Crystal record: Pb6SnS7 (R-3)

The starting structure is that of PbS (Fm-3m), with 1/7 of the Pb replaced by Sn in one ordered arrangement.

The geometry is from PBEsol (VASP, 450 eV cutoff) under symmetry constraints. Single-point runs followed with the hybrid HSE06 (VASP) and SCAN (VASP). Values from the machine-learned potential PET-OMAD-S follow a separate relaxation.

Computing times, on virtual CPUs of a shared server
Method | k-points | One run
PBEsol (VASP) | 4×4×4 | 4.3 min on 2 CPUs
SCAN (VASP) | 4×4×4 | 3.8 min on 4 CPUs
HSE06 (VASP) | 2×2×2 | 6.5 min on 2 CPUs
PET-OMAD-S | n/a | under 1 s on 1 CPU
One run is the wall time to compute the 14-atom cell from scratch, at fixed geometry with those k-points, plus any analysis of its bands, orbitals and charges, which differs between methods.

Spin-orbit coupling is left out of the properties listed below, though the crystal holds Pb. The formation energy's elemental references include the S8 molecule.

data_Pb6SnS7
_symmetry_space_group_name_H-M 'R-3'
_symmetry_Int_Tables_number 148
_cell_length_a 11.006
_cell_length_b 11.006
_cell_length_c 10.17
_cell_angle_alpha 90
_cell_angle_beta 90
_cell_angle_gamma 120
loop_
_atom_site_label
_atom_site_fract_x
_atom_site_fract_y
_atom_site_fract_z
S1 0.1459 0.433 0.002
S2 0 0 0
Sn1 0 0 0.5
Pb1 0.1917 0.2388 0.1662

Sn has 6 S at 2.89 Å; Pb has 6 S at 2.94 to 2.98 Å.

Property | Method and value
Band gap (eV) | PBEsol gives 0.00, HSE06 gives 0.54, SCAN gives 0.29
Formation energy (eV/atom) | PBEsol gives −0.536, PET-OMAD-S gives −0.538
Volume per atom (Å³) | PBEsol gives 25.40, PET-OMAD-S gives 25.42
Bulk modulus (GPa) | PET-OMAD-S gives 53
Shear modulus (GPa) | PET-OMAD-S gives 25
Debye temperature from elasticity (K) | PET-OMAD-S gives 209
Highest TO phonon at Γ (cm⁻¹) | PET-OMAD-S gives 206

It has no band gap in PBEsol. Local-orbital PBE in the program SIESTA disagrees on the volume per atom, giving 27.26 Å³.

The polar vibrations of monochalcogenides of Ge, Sn or Pb are sensitive to the pseudopotential, the basis and, with a narrow gap or none, the k-mesh. Under one functional, two programs can differ on them by tens of cm⁻¹, and even on whether the cell is stable, so a difference between methods needn't come from the functional. At 0 K, local-orbital PBE in the program SIESTA finds no imaginary vibration at the zone centre.